Computed properties of Co2NiCu2 (Imm2)

The starting structure is that of Cu (Fm-3m), with 1/5 of the Cu replaced by Ni and 2/5 of the Cu replaced by Co in one ordered arrangement.

We optimised the atoms and lattice with plane-wave PBEsol in VASP, keeping the symmetry. For comparison we relaxed it with the machine-learned potential MACE-MPA-0.

Computing times, on virtual CPUs of a shared server
Method | k-points | One run
PBEsol (VASP) | 14×14×14 | 3.2 min on 16 CPUs
MACE-MPA-0 | n/a | under 1 s on 1 CPU
One run is the wall time to compute the 5-atom cell from scratch, at fixed geometry with those k-points, plus any analysis of its bands, orbitals and charges, which differs between methods.

The density of states is a broadened average over interpolated bands, and can be 20% or more from the value at the Fermi level itself. The spins were started parallel, and another order may lie lower. The k-mesh alone can make changes of about 3% in the density of states, so its trend here is hardly resolved.

Orthorhombic, Imm2 (No. 44), with a = 2.450 Å, b = 3.589 Å, c = 12.239 Å
Co 2a (0, 0, 0.4005), 2a (0, 0, 0.5981)
Ni 2a (0, 0, 0.8013)
Cu 2a (0, 0, 0.9998), 2a (0, 0, 0.2002)

Formation energy (eV/atom): PBEsol gives 0.123, MACE-MPA-0 gives 0.119
Spin moment per atom (μB): PBEsol gives 0.76
Volume per atom (Å³): PBEsol gives 10.76, MACE-MPA-0 gives 11.32
Bulk modulus (GPa): MACE-MPA-0 gives 174
Density of states at E_F (states/eV per atom): PBEsol gives 1.07

It has no band gap in PBEsol, and the states at the Fermi level are mainly Co d.

At 0 K, MACE-MPA-0 finds no imaginary vibration in a supercell of 80 atoms. In PBEsol it is unstable against its elements.